Computed properties of MoAlB4 (Immm)

The starting structure is a calculated one from the Open Quantum Materials Database.

Method
The DFT code relaxed the cell in PBEsol, with the DFT code's soft PAW datasets, plane waves to 420 eV, Gaussian smearing of 0.1 eV. A copy was also relaxed with the hybrid HSE06.

Computing times, on virtual CPUs of a shared AMD EPYC server
Method | k-points | One run
PBEsol | 15×15×15 | 67 s on 1 CPU
r2SCAN | 15×15×15 | 98 s on 1 CPU
HSE06 | 12×12×12 | 36 s on 6 CPUs
PBEsol+DMFT (w2dynamics) | 12×12×12 | not given
One run is the wall time to compute the 6-atom cell from scratch, at fixed geometry with those k-points, plus any analysis of its bands, orbitals and charges, which differs between methods. DMFT's k-points and times are for primitive cells, which can have fewer atoms, and one run covers its bands and all the iterations of its loop.

The plasma energy is the unscreened one, from the bands' slopes on the Fermi surface, which was sampled on a fine grid of its own, and not on the k-mesh. It is not the plasmon's energy, which is shifted by transitions between bands. Among metals that have been measured, Drude fits to optical data mostly come within 10% of such values for simple and noble metals. They are up to about 40% lower for transition metals and their compounds, and lower still for strongly correlated ones. The mean over directions is a root mean square. The resistivity is only the part that phonons cause in a perfect, ordered crystal, by the Boltzmann equation with harmonic phonons and no thermal expansion. In tests, half of 74 compounds measured 1.1 to 2 times r2SCAN's value, or 1.2 to 2.1 times PBEsol's, in part from their defects. A quarter measured more, carbides often several times as much, and a few about a third less than was computed. The mean over directions is the inverse of the mean conductivity, and is near a polycrystal's value. HSE06 tends to make a metal's bands too wide and its moments too large, so a GGA is often nearer to measurement.

Properties
Property | PBEsol | HSE06
Formation energy (eV/atom) | −0.249 | −0.236
Volume per atom (Å³) | 8.48 | 8.47
Resistivity from phonons at 300 K (mean over directions), in μΩ cm | 28.3 | n/a
Drude plasma energy (mean over directions), in eV | 5.39 | n/a

It has no band gap in PBEsol, and the states at the Fermi level are mainly Mo d. It has none in HSE06 either. Dynamical mean-field theory (PBEsol+DMFT in w2dynamics; U = 3.2 eV and J = 0.53 eV on Mo d) describes the paramagnet at 600 K. Such results depend on U and J. The paramagnet is a Fermi liquid. It has a mass enhancement of 1.1 and no large unscreened d moment.

Stability
At 0 K, PBEsol finds no imaginary vibration in a supercell of 750 atoms.

Structure
The crystal is orthorhombic (Immm). Its primitive cell in POSCAR format:
MoAlB4
1.0
-1.4848 2.5726 3.3293
1.4848 -2.5726 3.3293
1.4848 2.5726 -3.3293
B Al Mo
4 1 1
Direct
0.5807 0.2448 0.336
0.4193 0.7552 0.664
0.9088 0.2448 0.664
0.0912 0.7552 0.336
0.5 0.5 0
0 0 0